Relaxed structures: Ge9Si5

In Ge9Si5, one Si atom in 15 (site 2 of 5) was replaced by P, As or In. All runs used one cell of 42 atoms, in which the atoms and the lattice relaxed.

Ge9Si5 (Cm), relaxed in PBEsol (GPAW):
{"group": "Cm", "cell": {"a": 6.849, "b": 3.954, "c": 22.707, "beta": 95.78}, "sites": [["Ge", "2a", 0.0708, 0.5, 0.7122], ["Ge", "2a", 0.1071, 0.5, 0.8211], ["Ge", "2a", 0.1431, 0, 0.4292], ["Ge", "2a", 0.2138, 0.5, 0.1414], ["Ge", "2a", 0.2501, 0.5, 0.2503], ["Ge", "2a", 0.2862, 0, 0.8586], ["Ge", "2a", 0.3569, 0.5, 0.5708], ["Ge", "2a", 0.4293, 0, 0.2878], ["Ge", "2a", 0.5, 0.5, 0], ["Si", "2a", 0.0355, 0, 0.1066], ["Si", "2a", 0.1785, 0, 0.5357], ["Si", "2a", 0.3216, 0, 0.9649], ["Si", "2a", 0.3925, 0.5, 0.6774], ["Si", "2a", 0.4647, 0, 0.3941]]}

P substituting for Si (site 2 of 5) in Ge9Si5 (Cm), 1 in 15, relaxed in PBEsol (GPAW):
42
Lattice="-5.9396 -3.4196 0.0017 -5.9479 3.434 0.0034 1.9925 -1.1503 -22.5369" pbc="T T T"
Si -5.933 -1.139 -20.127
Si -1.973 -1.144 -20.135
Si -3.958 2.284 -20.127
Ge -7.915 0.005 -19.344
Ge -3.952 -0.001 -19.339
Ge 0.009 -0.006 -19.347
Ge -7.919 0.007 -16.883
Ge -3.956 0.001 -16.875
Ge 0.005 -0.004 -16.887
Ge -7.91 -2.277 -16.034
Ge -3.952 -2.289 -16.036
Ge -5.939 1.146 -16.034
Si -7.911 -2.276 -13.632
Si -3.954 -2.289 -13.634
Si -5.942 1.148 -13.632
Ge -1.981 -1.139 -12.852
Ge -5.924 -1.134 -12.848
Ge -3.957 2.273 -12.848
Si -9.902 -1.129 -10.438
Si -5.942 -1.138 -10.439
Si -1.971 -1.145 -10.441
Ge -5.932 -3.422 -9.692
Ge -7.919 0.004 -9.69
Ge -3.954 0 -9.665
Si -5.936 -3.414 -7.306
Si -7.928 0.004 -7.304
P -3.961 0.004 -7.259
Ge -7.909 -2.273 -6.496
Ge -3.955 -2.292 -6.498
Ge -5.955 1.155 -6.5
Ge -3.959 -2.263 -4.04
Ge -5.932 1.142 -4.04
Ge -1.997 1.136 -4.04
Ge -9.902 -1.122 -3.197
Ge -5.948 -1.141 -3.199
Ge -1.968 -1.147 -3.199
Si -9.907 -1.124 -0.794
Si -5.949 -1.137 -0.795
Si -1.979 -1.14 -0.795
Ge -7.925 0.01 0.001
Ge -3.964 0.006 -0.013
Ge 0 0 -0.003

As substituting for Si (site 2 of 5) in Ge9Si5 (Cm), 1 in 15, relaxed in PBEsol (GPAW):
42
Lattice="-5.9505 -3.4295 0.0001 -5.9556 3.4385 0.0002 1.9859 -1.1465 -22.5805" pbc="T T T"
Ge -1.983 -1.144 -22.575
Si -5.952 -1.14 -20.168
Si -1.983 -1.144 -20.164
Si -3.97 2.292 -20.168
Ge -5.948 -3.43 -19.383
Ge -7.935 0.004 -19.383
Ge -3.968 0.003 -19.384
Ge -7.937 0.005 -16.922
Ge -3.969 0.003 -16.921
Ge 0.001 0 -16.922
Ge -3.965 -2.288 -16.078
Ge -5.953 1.149 -16.078
Ge -1.983 1.145 -16.078
Si -3.966 -2.286 -13.677
Si -5.952 1.148 -13.676
Si -1.986 1.145 -13.677
Ge -5.948 -1.14 -12.896
Ge -1.984 -1.143 -12.896
Ge -3.969 2.289 -12.896
Si -9.923 -1.125 -10.487
Si -5.964 -1.144 -10.488
Si -1.972 -1.15 -10.486
Ge -3.968 0.002 -9.767
Ge -5.949 -3.427 -9.715
Ge -7.938 0.004 -9.715
Si -5.949 -3.42 -7.32
Si -7.945 0 -7.32
As -3.97 0.004 -7.271
Ge -3.966 -2.375 -6.478
Ge -7.859 -2.24 -6.478
Ge -6.035 1.196 -6.489
Ge -3.967 -2.284 -4.026
Ge -5.952 1.148 -4.034
Ge -1.987 1.145 -4.026
Ge -5.952 -1.14 -3.189
Ge -1.979 -1.146 -3.189
Ge -3.97 2.292 -3.189
Si -5.952 -1.139 -0.785
Si -1.985 -1.142 -0.783
Si -3.971 2.291 -0.785
Ge -7.937 0.006 0.002
Ge -5.955 3.438 0.002

In substituting for Si (site 2 of 5) in Ge9Si5 (Cm), 1 in 15, relaxed in PBEsol (GPAW):
42
Lattice="-5.961 -3.4409 -0.0019 -5.9615 3.4419 -0.0038 1.9764 -1.1411 -22.6491" pbc="T T T"
Ge -3.984 -4.581 -22.648
Ge -5.972 -1.141 -22.65
Ge -1.996 -1.142 -22.619
Si -9.945 -1.139 -20.236
Si -5.972 -1.142 -20.234
Si -1.994 -1.143 -20.213
Ge -3.986 0.007 -19.46
Ge -5.968 -3.434 -19.447
Ge -7.958 0.003 -19.449
Ge -5.967 -3.436 -16.981
Ge -7.956 0.003 -16.983
Ge -3.983 0.006 -17
Ge -3.981 -2.282 -16.15
Ge -5.965 1.15 -16.152
Ge -2.001 1.147 -16.15
Si -3.98 -2.277 -13.745
Si -5.958 1.146 -13.746
Si -2.005 1.145 -13.745
Ge -5.985 -1.152 -12.969
Ge -1.978 -1.152 -12.964
Ge -9.942 -1.123 -12.971
Si -9.942 -1.132 -10.556
Si -5.977 -1.148 -10.555
Si -1.985 -1.148 -10.55
Ge -3.983 0.005 -9.879
Ge -7.955 0.004 -9.728
Ge -0.007 0.004 -9.724
Si -5.964 -3.438 -7.287
Si -7.952 0.002 -7.289
In -3.977 0.002 -7.3
Ge -3.978 -2.422 -6.476
Ge -7.839 -2.226 -6.478
Ge -6.08 1.216 -6.48
Ge -7.922 -2.279 -4.029
Ge -3.974 -2.324 -4.027
Ge -5.985 1.161 -4.031
Ge -5.944 -1.137 -3.176
Ge -2.003 -1.138 -3.175
Ge -3.975 2.275 -3.176
Si -5.95 -1.141 -0.771
Si -1.994 -1.143 -0.77
Si -3.974 2.282 -0.771
